Relaxed structures: PbSi3C2Ge2

In PbSi3C2Ge2, a fraction x of the Si atoms was replaced by Ta. Every composition used one cell of 8 atoms with 3 of these sites, and the atoms and the lattice relaxed.

PbSi3C2Ge2 (Cmm2), relaxed in PBE (VASP):
{"group": "Cmm2", "cell": {"a": 6.302, "b": 8.054, "c": 5.472}, "sites": [["C", "4e", 0, 0.1984, 0.987], ["Ge", "4d", 0.2311, 0.5, 0.5544], ["Pb", "2b", 0, 0.5, 0.1241], ["Si", "2a", 0, 0, 0.1767], ["Si", "4c", 0.25, 0.25, 0.8082]]}

PbTa3C2Ge2 (Cmm2), unstable to distortion according to a learned potential, relaxed in PBE (VASP):
{"group": "Cmm2", "cell": {"a": 6.407, "b": 8.856, "c": 5.731}, "sites": [["C", "4e", 0, 0.1969, 0.0006], ["Ge", "4d", 0.2264, 0.5, 0.5544], ["Pb", "2b", 0, 0.5, 0.1055], ["Ta", "2a", 0, 0, 0.187], ["Ta", "4c", 0.25, 0.25, 0.7988]]}
